Relaxed structures: InGaTe2

In InGaTe2, every In atom was replaced by Li, Cu, Ag or Hg. Each began in the structure of InGaTe2, and the atoms and the lattice relaxed within its symmetry.

InGaTe2 (I4/mcm), relaxed in r2SCAN (VASP):
{"group": "I4/mcm", "cell": {"a": 8.536, "c": 6.786}, "sites": [["Ga", "4b", 0, 0.5, 0.25], ["In", "4a", 0, 0, 0.25], ["Te", "8h", 0.169, 0.331, 0.5]]}

InGaTe2 (I4/mcm), relaxed in PBEsol (GPAW):
{"group": "I4/mcm", "cell": {"a": 8.212, "c": 6.688}, "sites": [["Ga", "4b", 0, 0.5, 0.25], ["In", "4a", 0, 0, 0.25], ["Te", "8h", 0.1783, 0.3217, 0.5]]}

InGaTe2 (I4/mcm), relaxed in optB86b-vdW (VASP):
{"group": "I4/mcm", "cell": {"a": 8.366, "c": 6.789}, "sites": [["Ga", "4b", 0, 0.5, 0.25], ["In", "4a", 0, 0, 0.25], ["Te", "8h", 0.1754, 0.3246, 0.5]]}

InGaTe2 (I4/mcm), relaxed in MS-PBEl (VASP):
{"group": "I4/mcm", "cell": {"a": 8.496, "c": 6.811}, "sites": [["Ga", "4b", 0, 0.5, 0.25], ["In", "4a", 0, 0, 0.25], ["Te", "8h", 0.1707, 0.3293, 0.5]]}

InGaTe2 (I4/mcm), relaxed in vdW-DF-cx (SIESTA):
{"group": "I4/mcm", "cell": {"a": 8.308, "c": 6.811}, "sites": [["Ga", "4b", 0, 0.5, 0.25], ["In", "4a", 0, 0, 0.25], ["Te", "8h", 0.1777, 0.3223, 0]]}

LiGaTe2 (I4/mcm), unstable to distortion according to a learned potential, relaxed in PBEsol (GPAW):
{"group": "I4/mcm", "cell": {"a": 7.833, "c": 6.64}, "sites": [["Ga", "4b", 0, 0.5, 0.25], ["Li", "4a", 0, 0, 0.25], ["Te", "8h", 0.1863, 0.3137, 0]]}

LiGaTe2 (I4/mcm), unstable to distortion according to a learned potential, relaxed in vdW-DF-cx (SIESTA):
{"group": "I4/mcm", "cell": {"a": 7.881, "c": 6.724}, "sites": [["Ga", "4b", 0, 0.5, 0.25], ["Li", "4a", 0, 0, 0.25], ["Te", "8h", 0.1873, 0.3127, 0]]}

CuGaTe2 (I4/mcm), unstable to distortion according to a learned potential, relaxed in r2SCAN (VASP):
{"group": "I4/mcm", "cell": {"a": 7.757, "c": 6.598}, "sites": [["Cu", "4a", 0, 0, 0.25], ["Ga", "4b", 0, 0.5, 0.25], ["Te", "8h", 0.1879, 0.3121, 0]]}

CuGaTe2 (I4/mcm), unstable to distortion according to a learned potential, relaxed in PBEsol (GPAW):
{"group": "I4/mcm", "cell": {"a": 7.32, "c": 6.686}, "sites": [["Cu", "4a", 0, 0, 0.25], ["Ga", "4b", 0, 0.5, 0.25], ["Te", "8h", 0.2022, 0.2978, 0]]}

CuGaTe2 (I4/mcm), unstable to distortion according to a learned potential, relaxed in vdW-DF-cx (SIESTA):
{"group": "I4/mcm", "cell": {"a": 7.41, "c": 6.757}, "sites": [["Cu", "4a", 0, 0, 0.25], ["Ga", "4b", 0, 0.5, 0.25], ["Te", "8h", 0.2018, 0.2982, 0]]}

AgGaTe2 (I4/mcm), unstable to distortion according to a learned potential, relaxed in r2SCAN (VASP):
{"group": "I4/mcm", "cell": {"a": 8.029, "c": 6.636}, "sites": [["Ag", "4a", 0, 0, 0.25], ["Ga", "4b", 0, 0.5, 0.25], ["Te", "8h", 0.1811, 0.3189, 0]]}

AgGaTe2 (I4/mcm), unstable to distortion according to a learned potential, relaxed in vdW-DF-cx (SIESTA):
{"group": "I4/mcm", "cell": {"a": 7.802, "c": 6.636}, "sites": [["Ag", "4a", 0, 0, 0.25], ["Ga", "4b", 0, 0.5, 0.25], ["Te", "8h", 0.1909, 0.3091, 0]]}

HgGaTe2 (I4/mcm), unstable to distortion according to a learned potential, relaxed in PBEsol (GPAW):
{"group": "I4/mcm", "cell": {"a": 7.977, "c": 6.754}, "sites": [["Ga", "4b", 0, 0.5, 0.25], ["Hg", "4a", 0, 0, 0.25], ["Te", "8h", 0.1826, 0.3174, 0]]}

HgGaTe2 (I4/mcm), unstable to distortion according to a learned potential, relaxed in optB86b-vdW (VASP):
{"group": "I4/mcm", "cell": {"a": 8.102, "c": 6.855}, "sites": [["Ga", "4b", 0, 0.5, 0.25], ["Hg", "4a", 0, 0, 0.25], ["Te", "8h", 0.1801, 0.3199, 0]]}

HgGaTe2 (I4/mcm), unstable to distortion according to a learned potential, relaxed in MS-PBEl (VASP):
{"group": "I4/mcm", "cell": {"a": 8.247, "c": 6.793}, "sites": [["Ga", "4b", 0, 0.5, 0.25], ["Hg", "4a", 0, 0, 0.25], ["Te", "8h", 0.176, 0.324, 0]]}

HgGaTe2 (I4/mcm), unstable to distortion according to a learned potential, relaxed in vdW-DF-cx (SIESTA):
{"group": "I4/mcm", "cell": {"a": 7.88, "c": 6.862}, "sites": [["Ga", "4b", 0, 0.5, 0.25], ["Hg", "4a", 0, 0, 0.25], ["Te", "8h", 0.1871, 0.3129, 0]]}

LiGaTe2 (I4/mcm), held on the lattice of InGaTe2, relaxed in r2SCAN (VASP):
{"group": "I4/mcm", "cell": {"a": 8.536, "c": 6.785}, "sites": [["Ga", "4b", 0, 0.5, 0.25], ["Li", "4a", 0, 0, 0.25], ["Te", "8h", 0.1701, 0.3299, 0.5]]}

LiGaTe2 (I4/mcm), held on the lattice of InGaTe2, relaxed in PBEsol (GPAW):
{"group": "I4/mcm", "cell": {"a": 8.236, "c": 6.675}, "sites": [["Ga", "4b", 0, 0.5, 0.25], ["Li", "4a", 0, 0, 0.25], ["Te", "8h", 0.1782, 0.3218, 0.5]]}

LiGaTe2 (I4/mcm), held on the lattice of InGaTe2, relaxed in vdW-DF-cx (SIESTA):
{"group": "I4/mcm", "cell": {"a": 8.326, "c": 6.796}, "sites": [["Ga", "4b", 0, 0.5, 0.25], ["Li", "4a", 0, 0, 0.25], ["Te", "8h", 0.1785, 0.3215, 0.5]]}
